Relaxed structures: In2GaAlO6

Biaxial strain was applied to In2GaAlO6 in the (0001) plane. Positive strain is tensile. The atoms and the rest of the lattice relaxed, so that the only stress is the imposed one.

In2GaAlO6 (R3), +0.8% biaxial strain in the (0001) plane, relaxed in PBE (Quantum ESPRESSO):
{"group": "R3", "cell": {"a": 5.301, "c": 13.699}, "sites": [["Al", "3a", 0, 0, 0.3515], ["Ga", "3a", 0, 0, 0.8552], ["In", "3a", 0, 0, 0.1326], ["In", "3a", 0, 0, 0.6356], ["O", "9b", 0.0545, 0.3396, 0.4193], ["O", "9b", 0.0623, 0.7063, 0.9224]]}

In2GaAlO6 (R3), +1.6% biaxial strain in the (0001) plane, relaxed in PBE (Quantum ESPRESSO):
{"group": "R3", "cell": {"a": 5.343, "c": 13.622}, "sites": [["Al", "3a", 0, 0, 0.3519], ["Ga", "3a", 0, 0, 0.8558], ["In", "3a", 0, 0, 0.1322], ["In", "3a", 0, 0, 0.6352], ["O", "9b", 0.0539, 0.3396, 0.4193], ["O", "9b", 0.0619, 0.7056, 0.9223]]}

In2GaAlO6 (R3), +2.4% biaxial strain in the (0001) plane, relaxed in PBE (Quantum ESPRESSO):
{"group": "R3", "cell": {"a": 5.385, "c": 13.549}, "sites": [["Al", "3a", 0, 0, 0.3523], ["Ga", "3a", 0, 0, 0.8564], ["In", "3a", 0, 0, 0.1318], ["In", "3a", 0, 0, 0.6349], ["O", "9b", 0.0533, 0.3396, 0.4193], ["O", "9b", 0.0614, 0.705, 0.9223]]}

In2GaAlO6 (R3), +2.4% biaxial strain in the (0001) plane, other dimensions held, relaxed in PBE (Quantum ESPRESSO):
{"group": "R3", "cell": {"a": 5.385, "c": 13.779}, "sites": [["Al", "3a", 0, 0, 0.3523], ["Ga", "3a", 0, 0, 0.8568], ["In", "3a", 0, 0, 0.1334], ["In", "3a", 0, 0, 0.6369], ["O", "9b", 0.0523, 0.3394, 0.4185], ["O", "9b", 0.0606, 0.7042, 0.9217]]}
